Relaxed structures: MgCdSSe

In MgCdSSe, every Mg atom was replaced by Be or Hg. Each began in the structure of MgCdSSe, and the atoms and the lattice relaxed within its symmetry.

MgCdSSe (Pmm2), relaxed in LDA (GPAW):
{"group": "Pmm2", "cell": {"a": 4.119, "b": 4.122, "c": 5.748}, "sites": [["Cd", "1a", 0, 0, 0.9875], ["Mg", "1d", 0.5, 0.5, 0.5138], ["S", "1b", 0, 0.5, 0.7399], ["Se", "1c", 0.5, 0, 0.2588]]}

MgCdSSe (Pmm2), relaxed in vdW-DF3-opt1 (Quantum ESPRESSO):
{"group": "Pmm2", "cell": {"a": 4.16, "b": 4.169, "c": 5.823}, "sites": [["Cd", "1a", 0, 0, 0.9886], ["Mg", "1d", 0.5, 0.5, 0.5125], ["S", "1b", 0, 0.5, 0.738], ["Se", "1c", 0.5, 0, 0.2609]]}

MgCdSSe (Pmm2), relaxed in r2SCAN+rVV10 (VASP):
{"group": "Pmm2", "cell": {"a": 4.16, "b": 4.18, "c": 5.842}, "sites": [["Cd", "1a", 0, 0, 0.9875], ["Mg", "1d", 0.5, 0.5, 0.5132], ["S", "1b", 0, 0.5, 0.7363], ["Se", "1c", 0.5, 0, 0.2631]]}

BeCdSSe (Pmm2), relaxed in r2SCAN (VASP):
{"group": "Pmm2", "cell": {"a": 3.776, "b": 3.856, "c": 5.744}, "sites": [["Be", "1d", 0.5, 0.5, 0.5107], ["Cd", "1a", 0, 0, 0.9864], ["S", "1b", 0, 0.5, 0.7017], ["Se", "1c", 0.5, 0, 0.3011]]}

BeCdSSe (Pmm2), relaxed in LDA (GPAW):
{"group": "Pmm2", "cell": {"a": 3.714, "b": 3.791, "c": 5.615}, "sites": [["Be", "1d", 0.5, 0.5, 0.5112], ["Cd", "1a", 0, 0, 0.9859], ["S", "1b", 0, 0.5, 0.7028], ["Se", "1c", 0.5, 0, 0.3001]]}

BeCdSSe (Pmm2), relaxed in vdW-DF3-opt1 (Quantum ESPRESSO):
{"group": "Pmm2", "cell": {"a": 3.743, "b": 3.816, "c": 5.701}, "sites": [["Be", "1d", 0.5, 0.5, 0.5101], ["Cd", "1a", 0, 0, 0.9872], ["S", "1b", 0, 0.5, 0.7011], ["Se", "1c", 0.5, 0, 0.3016]]}

BeCdSSe (Pmm2), relaxed in r2SCAN+rVV10 (VASP):
{"group": "Pmm2", "cell": {"a": 3.76, "b": 3.84, "c": 5.732}, "sites": [["Be", "1d", 0.5, 0.5, 0.5108], ["Cd", "1a", 0, 0, 0.9864], ["S", "1b", 0, 0.5, 0.7016], ["Se", "1c", 0.5, 0, 0.3012]]}

HgCdSSe (Pmm2), relaxed in LDA (GPAW):
{"group": "Pmm2", "cell": {"a": 4.178, "b": 4.188, "c": 5.905}, "sites": [["Cd", "1a", 0, 0, 0.0124], ["Hg", "1d", 0.5, 0.5, 0.4872], ["S", "1c", 0.5, 0, 0.2458], ["Se", "1b", 0, 0.5, 0.7546]]}

HgCdSSe (Pmm2), relaxed in r2SCAN+rVV10 (VASP):
{"group": "Pmm2", "cell": {"a": 4.255, "b": 4.258, "c": 5.988}, "sites": [["Cd", "1a", 0, 0, 0.0125], ["Hg", "1d", 0.5, 0.5, 0.4878], ["S", "1c", 0.5, 0, 0.2466], ["Se", "1b", 0, 0.5, 0.7531]]}
